Relaxed structures: CsMgCl3

Biaxial strain was applied to CsMgCl3 in the (0001) plane. Positive strain is tensile. Indices refer to the conventional cell of the ordered crystal (P63/mmc). The atoms and the rest of the lattice relaxed, so that the only stress is the imposed one.

CsMgCl3 (P63/mmc), relaxed in PBE (VASP):
{"group": "P6_3/mmc", "cell": {"a": 7.447, "c": 6.259}, "sites": [["Cl", "6h", 0.153, 0.306, 0.25], ["Cs", "2d", "1/3", "2/3", 0.75], ["Mg", "2a", 0, 0, 0]]}

CsMgCl3 (P63/mmc), relaxed in LDA (GPAW):
{"group": "P6_3/mmc", "cell": {"a": 6.977, "c": 6.006}, "sites": [["Cl", "6h", 0.1612, 0.3224, 0.25], ["Cs", "2d", "1/3", "2/3", 0.75], ["Mg", "2a", 0, 0, 0]]}

CsMgCl3 (P63/mmc), -0.5% biaxial strain in the (0001) plane, relaxed in PBE (VASP):
{"group": "P6_3/mmc", "cell": {"a": 7.41, "c": 6.264}, "sites": [["Cl", "6h", 0.1536, 0.3072, 0.25], ["Cs", "2d", "1/3", "2/3", 0.75], ["Mg", "2a", 0, 0, 0]]}

CsMgCl3 (P63/mmc), +0.5% biaxial strain in the (0001) plane, relaxed in PBE (VASP):
{"group": "P6_3/mmc", "cell": {"a": 7.484, "c": 6.254}, "sites": [["Cl", "6h", 0.1524, 0.3048, 0.25], ["Cs", "2d", "1/3", "2/3", 0.75], ["Mg", "2a", 0, 0, 0]]}

CsMgCl3 (P63/mmc), +1% biaxial strain in the (0001) plane, relaxed in PBE (VASP):
{"group": "P6_3/mmc", "cell": {"a": 7.521, "c": 6.25}, "sites": [["Cl", "6h", 0.1518, 0.3035, 0.25], ["Cs", "2d", "1/3", "2/3", 0.75], ["Mg", "2a", 0, 0, 0]]}

CsMgCl3 (P63/mmc), +1% biaxial strain in the (0001) plane, relaxed in LDA (GPAW):
{"group": "P6_3/mmc", "cell": {"a": 7.046, "c": 5.991}, "sites": [["Cl", "6h", 0.16, 0.32, 0.25], ["Cs", "2d", "1/3", "2/3", 0.75], ["Mg", "2a", 0, 0, 0]]}

CsMgCl3 (P63/mmc), +1% biaxial strain in the (0001) plane, other dimensions held, relaxed in PBE (VASP):
{"group": "P6_3/mmc", "cell": {"a": 7.521, "c": 6.259}, "sites": [["Cl", "6h", 0.1517, 0.3034, 0.25], ["Cs", "2d", "1/3", "2/3", 0.75], ["Mg", "2a", 0, 0, 0]]}
